Relaxed structures: ZnS

Films of ZnS with (11-20) faces were cut to different thicknesses. Each has the bulk's composition, and bare surfaces. The in-plane lattice was held at the bulk's, and all atoms relaxed.

The (11-20) surface of ZnS (R3m), 3.8 Å film, relaxed in r2SCAN (VASP):
20
Lattice="15.7261 -0.0006 0 -0.9217 6.5305 0 0 0 14.8935" pbc="T T F"
S 13.044 3.012 6.342
S 3.497 3.869 6.349
S 0.719 1.326 6.393
S 9.687 4.694 6.354
S 6.309 6.393 6.391
Zn 15.169 3.049 7.094
Zn 5.556 4.39 7.104
Zn 2.753 1.909 7.175
Zn 11.798 4.709 7.157
Zn 8.424 6.373 7.174
Zn 12.258 1.444 7.736
Zn 8.885 3.108 7.719
Zn 2.292 5.174 7.719
Zn 6.016 1.125 7.79
Zn 14.708 6.314 7.8
S 3.957 0.604 8.545
S 10.148 1.429 8.54
S 6.77 3.128 8.503
S 0.259 4.591 8.501
S 12.583 6.278 8.551

The (11-20) surface of ZnS (R3m), 5.7 Å film, relaxed in r2SCAN (VASP):
30
Lattice="15.7261 -0.0006 0 -0.9217 6.5305 0 0 0 16.7869" pbc="T T F"
S 7.139 0.015 6.39
S 0.688 1.143 6.393
S 12.963 2.856 6.369
S 3.378 3.956 6.361
S 9.609 4.599 6.369
Zn 15.155 2.959 6.831
Zn 5.514 4.453 6.832
Zn 2.764 1.862 6.873
Zn 11.802 4.718 6.866
Zn 8.41 6.424 6.866
Zn 0.143 0.065 8.393
S 3.948 0.591 8.393
Zn 6.309 0.894 8.393
S 10.09 1.447 8.393
Zn 12.414 1.795 8.393
S 6.687 3.217 8.393
Zn 9.023 3.568 8.393
S 0.218 4.47 8.393
Zn 2.554 4.795 8.393
S 12.594 6.239 8.393
Zn 2.764 1.862 9.914
Zn 11.802 4.718 9.921
Zn 8.41 6.424 9.921
Zn 15.155 2.959 9.956
Zn 5.514 4.453 9.955
S 7.139 0.015 10.397
S 0.688 1.143 10.394
S 12.963 2.856 10.418
S 3.378 3.956 10.426
S 9.609 4.599 10.418

The (11-20) surface of ZnS (R3m), 7.6 Å film, relaxed in r2SCAN (VASP):
40
Lattice="15.7261 -0.0006 0 -0.9217 6.5305 0 0 0 18.6804" pbc="T T F"
S 12.954 2.889 6.328
S 3.385 3.914 6.316
S 9.609 4.623 6.327
S 0.669 1.18 6.373
S 6.217 6.495 6.372
Zn 15.123 2.965 6.9
Zn 5.492 4.427 6.898
Zn 11.776 4.709 6.94
Zn 2.732 1.863 6.957
Zn 8.388 6.398 6.953
Zn 0.08 0.038 8.277
Zn 6.249 0.891 8.278
Zn 12.391 1.761 8.26
Zn 9.002 3.511 8.251
Zn 2.525 4.817 8.257
S 3.916 0.586 8.437
S 10.077 1.426 8.44
S 6.679 3.19 8.408
S 0.205 4.481 8.41
S 12.559 6.225 8.441
S 13.02 2.96 10.239
S 3.455 3.851 10.244
S 9.616 4.692 10.241
S 0.666 1.215 10.27
S 6.219 6.455 10.272
Zn 9.463 0.246 10.429
Zn 2.986 1.552 10.423
Zn -0.381 3.303 10.403
Zn 5.788 4.156 10.402
Zn 11.93 5.026 10.42
Zn 12.237 1.444 11.74
Zn 8.849 3.133 11.727
Zn 2.271 5.129 11.724
Zn 5.952 1.162 11.783
Zn 14.662 6.231 11.781
S 6.678 3.23 12.308
S 0.208 4.445 12.307
S 3.846 0.649 12.364
S 10.07 1.358 12.353
S 12.493 6.154 12.352
